Relaxed structures: MnB2

In MnB2, one Mn atom in 8 was replaced by In or Sn. All runs used one cell of 24 atoms, in which the atoms and the lattice relaxed.

MnB2 (P6/mmm), spin-polarized, relaxed in GAM (VASP) (doubtful: it relaxed to a cell whose proportions differ from the given one's by over 8%):
{"group": "P6/mmm", "cell": {"a": 3.013, "c": 2.711}, "sites": [["B", "2d", "1/3", "2/3", 0.5], ["Mn", "1a", 0, 0, 0]]}

In substituting for Mn in MnB2 (P6/mmm), 1 in 8, spin-polarized, relaxed in r2SCAN (VASP):
{"group": "P6/mmm", "cell": {"a": 6.066, "c": 6.461}, "sites": [["B", "4h", "1/3", "2/3", 0.253], ["B", "12o", 0.168, 0.336, 0.2626], ["In", "1a", 0, 0, 0], ["Mn", "1b", 0, 0, 0.5], ["Mn", "3f", 0, 0.5, 0], ["Mn", "3g", 0, 0.5, 0.5]]}

In substituting for Mn in MnB2 (P6/mmm), 1 in 8, spin-polarized, relaxed in PBEsol (GPAW):
{"group": "P6/mmm", "cell": {"a": 5.993, "c": 6.16}, "sites": [["B", "4h", "1/3", "2/3", 0.2501], ["B", "12o", 0.169, 0.338, 0.2621], ["In", "1a", 0, 0, 0], ["Mn", "1b", 0, 0, 0.5], ["Mn", "3f", 0, 0.5, 0], ["Mn", "3g", 0, 0.5, 0.5]]}

In substituting for Mn in MnB2 (P6/mmm), 1 in 8, spin-polarized, relaxed in GAM (VASP) (doubtful: it relaxed to a cell whose proportions differ from the given one's by over 8%):
{"group": "P6/mmm", "cell": {"a": 6.057, "c": 5.706}, "sites": [["B", "4h", "1/3", "2/3", 0.249], ["B", "12o", 0.1694, 0.3387, 0.2638], ["In", "1a", 0, 0, 0], ["Mn", "1b", 0, 0, 0.5], ["Mn", "3f", 0, 0.5, 0], ["Mn", "3g", 0, 0.5, 0.5]]}

Sn substituting for Mn in MnB2 (P6/mmm), 1 in 8, spin-polarized, relaxed in r2SCAN (VASP):
{"group": "P6/mmm", "cell": {"a": 6.064, "c": 6.532}, "sites": [["B", "4h", "1/3", "2/3", 0.2523], ["B", "12o", 0.1671, 0.3341, 0.2655], ["Mn", "1b", 0, 0, 0.5], ["Mn", "3f", 0, 0.5, 0], ["Mn", "3g", 0, 0.5, 0.5], ["Sn", "1a", 0, 0, 0]]}

Sn substituting for Mn in MnB2 (P6/mmm), 1 in 8, spin-polarized, relaxed in PBEsol (GPAW):
{"group": "P6/mmm", "cell": {"a": 5.992, "c": 6.18}, "sites": [["B", "4h", "1/3", "2/3", 0.2487], ["B", "12o", 0.1686, 0.3372, 0.262], ["Mn", "1b", 0, 0, 0.5], ["Mn", "3f", 0, 0.5, 0], ["Mn", "3g", 0, 0.5, 0.5], ["Sn", "1a", 0, 0, 0]]}

Sn substituting for Mn in MnB2 (P6/mmm), 1 in 8, spin-polarized, relaxed in GAM (VASP) (doubtful: it relaxed to a cell whose proportions differ from the given one's by over 8%):
{"group": "P6/mmm", "cell": {"a": 6.046, "c": 5.728}, "sites": [["B", "4h", "1/3", "2/3", 0.2489], ["B", "12o", 0.169, 0.338, 0.2637], ["Mn", "1b", 0, 0, 0.5], ["Mn", "3f", 0, 0.5, 0], ["Mn", "3g", 0, 0.5, 0.5], ["Sn", "1a", 0, 0, 0]]}
